Relaxed structures: Li2TaBiO6

In Li2TaBiO6, every Li atom was replaced by Na or K. Each began in the structure of Li2TaBiO6, and the atoms and the lattice relaxed within its symmetry.

Li2TaBiO6 (R3), relaxed in HSE06 (our DFT code):
{"group": "R3", "cell": {"a": 5.202, "c": 13.967}, "sites": [["Bi", "3a", 0, 0, 0.2873], ["Li", "3a", 0, 0, 0.0018], ["Li", "3a", 0, 0, 0.5069], ["O", "9b", 0.0032, 0.3685, 0.0497], ["O", "9b", 0.017, 0.7084, 0.8797], ["Ta", "3a", 0, 0, 0.7872]]}

Li2TaBiO6 (R3), relaxed in rev-vdW-DF2 (VASP):
{"group": "R3", "cell": {"a": 5.245, "c": 14.096}, "sites": [["Bi", "3a", 0, 0, 0.2863], ["Li", "3a", 0, 0, 0.0013], ["Li", "3a", 0, 0, 0.5041], ["O", "9b", 0.0026, 0.3615, 0.0511], ["O", "9b", 0.0071, 0.7043, 0.8798], ["Ta", "3a", 0, 0, 0.787]]}

Li2TaBiO6 (R3), relaxed in TM (VASP):
{"group": "R3", "cell": {"a": 5.216, "c": 14.034}, "sites": [["Bi", "3a", 0, 0, 0.2851], ["Li", "3a", 0, 0, 0.5023], ["Li", "3a", 0, 0, 0.996], ["O", "9b", 0.0023, 0.7035, 0.8821], ["O", "9b", 0.0057, 0.3619, 0.0522], ["Ta", "3a", 0, 0, 0.7852]]}

Li2TaBiO6 (R3), relaxed in LDA (SIESTA):
{"group": "R3", "cell": {"a": 5.191, "c": 13.915}, "sites": [["Bi", "3a", 0, 0, 0.2846], ["Li", "3a", 0, 0, 0.5014], ["Li", "3a", 0, 0, 0.9991], ["O", "9b", 0.0031, 0.3577, 0.0527], ["O", "9b", 0.0389, 0.669, 0.5475], ["Ta", "3a", 0, 0, 0.7859]]}

Na2TaBiO6 (R3), relaxed in HSE06 (our DFT code):
{"group": "R3", "cell": {"a": 5.562, "c": 13.784}, "sites": [["Bi", "3a", 0, 0, 0.7129], ["Na", "3a", 0, 0, 0.4665], ["Na", "3a", 0, 0, 0.9688], ["O", "9b", 0.007, 0.4249, 0.9595], ["O", "9b", 0.0924, 0.7486, 0.7964], ["Ta", "3a", 0, 0, 0.2129]]}

K2TaBiO6 (Fm-3m), relaxed in HSE06 (our DFT code):
{"group": "Fm-3m", "cell": {"a": 8.118}, "sites": [["Bi", "4b", 0, 0, 0.5], ["K", "8c", 0.25, 0.25, 0.25], ["O", "24e", 0, 0, 0.2438], ["Ta", "4a", 0, 0, 0]]}

K2TaBiO6 (Fm-3m), relaxed in rev-vdW-DF2 (VASP):
{"group": "Fm-3m", "cell": {"a": 8.2}, "sites": [["Bi", "4b", 0, 0, 0.5], ["K", "8c", 0.25, 0.25, 0.25], ["O", "24e", 0, 0, 0.2425], ["Ta", "4a", 0, 0, 0]]}

K2TaBiO6 (Fm-3m), relaxed in r2SCAN+rVV10 (our DFT code):
{"group": "Fm-3m", "cell": {"a": 8.119}, "sites": [["Bi", "4b", 0, 0, 0.5], ["K", "8c", 0.25, 0.25, 0.25], ["O", "24e", 0, 0, 0.2434], ["Ta", "4a", 0, 0, 0]]}

K2TaBiO6 (Fm-3m), relaxed in TM (VASP):
{"group": "Fm-3m", "cell": {"a": 8.179}, "sites": [["Bi", "4a", 0, 0, 0], ["K", "8c", 0.25, 0.25, 0.25], ["O", "24e", 0, 0, 0.2571], ["Ta", "4b", 0, 0, 0.5]]}

K2TaBiO6 (Fm-3m), relaxed in LDA (SIESTA):
{"group": "Fm-3m", "cell": {"a": 8.113}, "sites": [["Bi", "4a", 0, 0, 0], ["K", "8c", 0.25, 0.25, 0.25], ["O", "24e", 0, 0, 0.259], ["Ta", "4b", 0, 0, 0.5]]}
